Relaxed structures: CuAlSTe

In CuAlSTe, one Te atom in 10 was replaced by As, Se or I. All runs used one cell of 40 atoms, in which the atoms and the lattice relaxed.

CuAlSTe (Cc), relaxed in r2SCAN:
{"group": "Cc", "cell": {"a": 8.001, "b": 8.001, "c": 6.829, "beta": 124.71}, "sites": [["Al", "4a", 0.4553, 0.1059, 0.0014], ["Cu", "4a", 0.0005, 0.1509, 0.9999], ["S", "4a", 0.3504, 0.1213, 0.2511], ["Te", "4a", 0.3522, 0.3789, 0.7501]]}

CuAlSTe (Cc), relaxed in r2SCAN+D4:
{"group": "Cc", "cell": {"a": 7.966, "b": 7.966, "c": 6.805, "beta": 124.7}, "sites": [["Al", "4a", 0.0448, 0.3941, 0.4985], ["Cu", "4a", 0.4994, 0.3488, 0.5001], ["S", "4a", 0.1499, 0.3785, 0.2489], ["Te", "4a", 0.1476, 0.1208, 0.7499]]}

As substituting for Te in CuAlSTe (Cc), 1 in 10, spin-polarized, relaxed in r2SCAN:
40
Lattice="-7.8654 3.9716 5.5658 -3.8904 -7.9933 5.587 4.1159 7.9788 5.5765" pbc="T T T"
Cu -1.951 -1.052 2.919
S -1.742 -3.022 4.174
As -1.686 0.948 4.176
Te 2.262 4.963 4.184
Cu -3.712 1.138 5.419
Al 0.357 0.82 5.46
Al -3.491 4.828 5.547
Cu -3.895 -6.777 5.578
Al -3.541 -3.186 5.59
Cu 0.115 5.199 5.606
Te -3.656 -0.969 6.946
S -3.628 2.974 6.9
Te 0.308 2.993 6.942
S -3.667 -4.986 7
S -7.649 -0.98 6.973
Te -7.681 3.054 7.011
Te -3.661 7.005 6.957
S 0.358 7.025 6.993
Al -9.481 -0.876 8.342
Al -5.422 3.13 8.343
Cu -5.807 -1.231 8.362
Al -1.453 -0.855 8.35
Cu -1.841 2.774 8.352
Cu -5.81 6.742 8.362
Al -1.467 7.135 8.369
Al -5.452 -5.001 8.477
S -5.574 -3.059 9.747
Te -9.605 -3.054 9.757
Te -5.606 0.947 9.753
S -1.602 0.958 9.755
S -5.579 4.927 9.757
Te -1.624 4.938 9.758
S -1.595 8.951 9.772
Cu -7.781 1.185 11.14
Al -3.407 0.84 11.164
Cu -3.769 5.165 11.171
Al -3.417 8.825 11.167
S -7.524 3.009 12.517
Te -3.524 3.004 12.58
Cu -5.706 2.754 13.923

As substituting for Te in CuAlSTe (Cc), 1 in 10, spin-polarized, relaxed in PBEsol (doubtful):
40
Lattice="-7.8205 3.9452 5.5626 -3.872 -7.9246 5.5673 4.0625 7.9144 5.5393" pbc="T T T"
Cu -1.954 -1.072 2.897
S -1.718 -2.968 4.149
As -1.741 0.916 4.161
Te 2.21 4.904 4.157
Al 0.315 0.81 5.413
Cu -3.723 1.171 5.423
Al -3.468 4.785 5.534
Cu -3.879 -6.713 5.564
Al -3.512 -3.149 5.573
Cu 0.092 5.163 5.581
Te -3.674 -0.931 6.921
S -3.604 2.935 6.891
Te 0.262 2.981 6.906
S -3.639 -4.96 6.972
S -7.584 -0.987 6.956
Te -7.66 3.042 6.995
S 0.358 6.946 6.954
Cu -5.791 -1.224 8.34
Al -9.417 -0.86 8.326
Al -1.464 -0.843 8.308
Cu -1.853 2.751 8.322
Al -5.402 3.117 8.318
Cu -5.797 6.68 8.343
Al -1.465 7.088 8.33
Al -5.418 -4.972 8.462
Te -9.572 -3.039 9.736
S -5.534 -3.008 9.711
Te -5.613 0.93 9.723
S -1.596 0.976 9.71
S -5.554 4.915 9.737
Te -1.658 4.891 9.715
S -1.584 8.909 9.727
Al -3.402 0.84 11.116
Cu -7.759 1.189 11.109
Cu -3.776 5.14 11.127
Al -3.407 8.764 11.117
Te -7.547 -0.957 12.506
S -7.484 2.974 12.475
Te -3.548 3.005 12.529
Cu -5.706 2.732 13.867

As substituting for Te in CuAlSTe (Cc), 1 in 10, spin-polarized, relaxed in r2SCAN+D4:
40
Lattice="-7.8331 3.9544 5.5467 -3.8751 -7.9591 5.5674 4.0972 7.9443 5.5547" pbc="T T T"
Cu -1.948 -1.052 2.91
S -1.734 -3.008 4.158
As -1.682 0.942 4.162
Te 2.25 4.94 4.168
Al 0.355 0.815 5.438
Cu -3.702 1.137 5.4
Al -3.475 4.807 5.526
Cu -3.881 -6.747 5.559
Al -3.526 -3.173 5.57
Cu 0.112 5.179 5.586
S -7.615 -0.977 6.949
Te -3.643 -0.962 6.919
S -3.613 2.959 6.872
Te 0.303 2.98 6.915
Te -3.649 6.978 6.932
S -3.651 -4.966 6.976
Te -7.653 3.043 6.989
S 0.357 6.993 6.968
Cu -5.784 -1.229 8.331
Al -9.442 -0.873 8.312
Al -1.448 -0.851 8.319
Cu -1.838 2.76 8.32
Al -5.399 3.116 8.311
Cu -5.788 6.711 8.333
Al -1.461 7.106 8.339
Al -5.429 -4.981 8.448
Te -9.568 -3.043 9.724
S -5.549 -3.044 9.711
Te -5.586 0.94 9.718
S -1.595 0.955 9.719
S -5.554 4.907 9.722
Te -1.621 4.915 9.721
S -1.589 8.915 9.738
Al -3.393 0.836 11.123
Cu -7.752 1.181 11.099
Cu -3.756 5.145 11.132
Al -3.405 8.789 11.127
S -7.491 2.994 12.472
Te -3.512 2.993 12.535
Cu -5.686 2.739 13.873

Se substituting for Te in CuAlSTe (Cc), 1 in 10, relaxed in r2SCAN:
40
Lattice="-7.8675 3.9889 5.5957 -3.8874 -7.9659 5.5786 4.0974 7.982 5.6013" pbc="T T T"
Cu -1.929 -1.101 2.879
S -1.746 -3.002 4.182
Se -1.671 1.014 4.19
Te 2.266 4.959 4.197
Al 0.369 0.874 5.503
Cu -3.774 1.202 5.503
Cu -3.894 -6.761 5.586
Al -3.544 -3.16 5.599
Al -3.511 4.841 5.581
Cu 0.121 5.226 5.618
Te -3.666 -0.944 6.949
S -3.674 -4.971 7.014
S -7.644 -0.961 6.983
Te -7.667 3.034 7.015
S -3.643 3.01 6.952
Te 0.295 3.027 6.969
Te -3.667 7.017 6.996
S 0.361 7.031 7.034
Al -5.466 -4.925 8.449
Cu -5.806 -1.221 8.372
Al -9.465 -0.826 8.364
Al -1.478 -0.828 8.364
Cu -1.847 2.792 8.384
Al -5.444 3.135 8.371
Cu -5.815 6.763 8.407
Al -1.468 7.148 8.401
Te -9.614 -3.005 9.771
S -5.58 -3.046 9.773
Te -5.614 0.954 9.781
S -1.609 0.977 9.778
S -5.617 4.939 9.79
Te -1.647 4.956 9.795
S -1.583 8.973 9.788
Al -3.414 0.854 11.184
Cu -7.781 1.215 11.164
Cu -3.797 5.192 11.205
Al -3.398 8.841 11.192
S -7.567 3.06 12.524
Te -3.553 3.016 12.616
Cu -5.755 2.816 13.95

Se substituting for Te in CuAlSTe (Cc), 1 in 10, relaxed in PBEsol:
40
Lattice="-7.7977 3.9544 5.5772 -3.8492 -7.8969 5.5653 4.055 7.9072 5.5782" pbc="T T T"
Cu -1.919 -1.092 2.87
S -1.712 -2.946 4.166
Se -1.686 0.975 4.176
Te 2.225 4.89 4.185
Al 0.365 0.859 5.486
Cu -3.742 1.197 5.48
Cu -3.865 -6.695 5.571
Al -3.507 -3.135 5.584
Al -3.474 4.8 5.561
Cu 0.109 5.187 5.598
Te -3.651 -0.917 6.928
S -3.588 2.955 6.923
Te 0.271 3.015 6.945
S -3.62 -4.954 6.996
S -7.55 -0.98 6.963
Te -7.616 3.026 6.992
S 0.377 6.943 7.007
Te -3.661 6.975 6.973
Cu -5.759 -1.22 8.347
Al -9.373 -0.818 8.34
Al -1.461 -0.827 8.34
Al -5.389 3.103 8.341
Al -5.415 -4.886 8.427
Cu -1.843 2.755 8.355
Cu -5.776 6.689 8.381
Al -1.456 7.084 8.37
Te -9.542 -2.997 9.745
S -5.502 -2.993 9.741
S -1.576 0.991 9.745
S -1.549 8.92 9.75
Te -5.586 0.923 9.751
S -5.546 4.913 9.76
Te -1.655 4.891 9.761
Al -3.382 0.843 11.147
Cu -7.724 1.208 11.127
Cu -3.774 5.151 11.166
Al -3.364 8.756 11.152
S -7.478 3.002 12.485
Te -3.545 3.009 12.574
Cu -5.716 2.779 13.906

Se substituting for Te in CuAlSTe (Cc), 1 in 10, relaxed in r2SCAN+D4:
40
Lattice="-7.8317 3.9708 5.5749 -3.8655 -7.9345 5.5671 4.0722 7.941 5.5746" pbc="T T T"
Cu -1.921 -1.097 2.873
S -1.737 -2.986 4.17
Se -1.67 1.002 4.175
Te 2.251 4.932 4.179
Al 0.366 0.864 5.485
Cu -3.756 1.194 5.481
Cu -3.873 -6.735 5.574
Al -3.526 -3.151 5.584
Al -3.496 4.817 5.558
Cu 0.116 5.201 5.594
Te -3.649 -0.94 6.924
S -3.625 2.99 6.924
Te 0.289 3.011 6.94
S -3.654 -4.957 6.998
S -7.605 -0.962 6.963
Te -7.634 3.021 6.992
Te -3.658 6.986 6.967
S 0.357 6.994 7.006
Cu -5.777 -1.221 8.345
Al -9.419 -0.826 8.339
Al -1.472 -0.832 8.335
Al -5.419 3.115 8.339
Al -5.44 -4.91 8.425
Cu -1.843 2.772 8.354
Cu -5.792 6.727 8.376
Al -1.467 7.109 8.367
Te -9.566 -2.997 9.744
S -5.549 -3.033 9.741
Te -5.589 0.944 9.747
S -1.603 0.969 9.744
S -1.579 8.931 9.746
S -5.591 4.913 9.755
Te -1.645 4.926 9.758
Al -3.399 0.843 11.146
Cu -7.747 1.204 11.125
Al -3.385 8.794 11.148
Cu -3.785 5.162 11.165
S -7.532 3.036 12.481
Te -3.542 2.998 12.571
Cu -5.734 2.794 13.902

I substituting for Te in CuAlSTe (Cc), 1 in 10, relaxed in r2SCAN:
40
Lattice="-7.8972 4.0114 5.6346 -3.8946 -8.0098 5.6271 4.1082 8.0177 5.6401" pbc="T T T"
Cu -1.978 -1.517 2.634
S -1.702 -3.056 4.244
I -1.649 1.046 4.233
Te 2.265 4.982 4.227
Cu -3.907 -6.783 5.633
Al -3.538 -3.161 5.616
Al -3.548 4.87 5.629
Cu 0.126 5.242 5.647
Cu -4.123 1.21 5.751
S -3.667 -4.974 7.042
S -7.655 -0.971 7.034
Te -3.668 -0.966 7.025
S -3.654 3.032 7.021
Te -7.695 3.058 7.045
Te -3.698 7.053 7.04
Te 0.307 3.06 7.056
S 0.322 7.06 7.052
Al -5.499 -4.688 8.354
Cu -5.828 -1.216 8.435
Al -9.465 -0.84 8.436
Al -5.469 3.153 8.435
Al -1.47 -0.833 8.452
Cu -1.855 2.793 8.456
Cu -5.845 6.823 8.453
Al -1.499 7.16 8.451
Te -5.625 0.969 9.85
S -5.593 4.995 9.826
S -1.641 8.996 9.839
Te -9.649 -3.026 9.854
S -5.604 -3.003 9.876
S -1.605 0.986 9.855
Te -1.642 4.973 9.863
Al -3.416 0.855 11.248
Cu -7.77 1.221 11.264
Cu -3.808 5.234 11.284
Al -3.432 8.874 11.279
Al -7.243 4.874 11.373
S -7.561 3.03 12.664
Te -3.605 3.04 12.678
Cu -5.76 2.819 14.097

I substituting for Te in CuAlSTe (Cc), 1 in 10, relaxed in PBEsol:
40
Lattice="-7.8351 3.9701 5.627 -3.8689 -7.937 5.6195 4.0603 7.9381 5.6086" pbc="T T T"
Cu -1.946 -1.4 2.704
S -1.68 -2.997 4.23
I -1.672 1.001 4.22
Te 2.218 4.913 4.214
Cu -3.891 -6.715 5.621
Al -3.513 -3.143 5.603
Al -3.525 4.819 5.616
Cu 0.11 5.207 5.632
Cu -4.026 1.187 5.69
S -3.628 -4.961 7.025
S -7.581 -0.993 7.022
Te -3.671 -0.954 7.014
Te -7.649 3.042 7.028
S -3.61 2.969 6.99
Te 0.264 3.051 7.032
S 0.334 6.971 7.033
Al -5.462 -4.64 8.331
Cu -5.802 -1.239 8.416
Al -9.392 -0.83 8.422
Al -1.467 -0.833 8.428
Cu -1.867 2.753 8.429
Al -5.421 3.102 8.406
Cu -5.816 6.75 8.428
Al -1.494 7.084 8.423
Te -9.601 -3.015 9.837
Te -5.613 0.923 9.823
S -1.592 0.993 9.82
Te -1.676 4.9 9.836
S -5.547 4.959 9.779
S -1.616 8.928 9.801
S -5.549 -2.962 9.866
Al -3.4 0.835 11.216
Cu -7.728 1.205 11.231
Cu -3.823 5.182 11.245
Al -3.407 8.778 11.241
Al -7.176 4.823 11.351
Te -7.565 -0.934 12.641
S -7.502 2.964 12.627
Te -3.627 3.021 12.637
Cu -5.749 2.774 14.058

I substituting for Te in CuAlSTe (Cc), 1 in 10, relaxed in r2SCAN+D4:
40
Lattice="-7.8593 3.9926 5.6106 -3.8725 -7.9728 5.6085 4.0908 7.9775 5.6211" pbc="T T T"
Cu -1.963 -1.481 2.645
S -1.691 -3.037 4.231
I -1.645 1.032 4.215
Te 2.255 4.955 4.214
Cu -3.888 -6.75 5.613
Al -3.521 -3.149 5.597
Al -3.53 4.846 5.607
Cu 0.125 5.22 5.629
Cu -4.077 1.202 5.714
S -3.646 -4.955 7.018
S -7.613 -0.969 7.008
Te -3.649 -0.962 7.001
Te -7.654 3.045 7.015
S -3.628 3.014 6.991
Te 0.307 3.045 7.031
Te -3.68 7.021 7.013
S 0.327 7.025 7.029
Al -5.473 -4.669 8.322
Cu -5.799 -1.218 8.405
Al -9.418 -0.834 8.403
Al -1.459 -0.832 8.423
Cu -1.845 2.776 8.426
Al -5.437 3.134 8.4
Cu -5.821 6.789 8.418
Al -1.49 7.123 8.42
Te -9.6 -3.013 9.817
S -5.569 -2.992 9.843
Te -5.597 0.96 9.812
S -1.59 0.98 9.821
Te -1.635 4.944 9.83
S -5.564 4.971 9.785
S -1.624 8.952 9.804
Al -3.396 0.848 11.208
Cu -7.733 1.215 11.221
Cu -3.796 5.21 11.242
Al -3.411 8.828 11.237
Al -7.204 4.848 11.331
S -7.518 3.01 12.618
Te -3.589 3.026 12.631
Cu -5.732 2.799 14.049
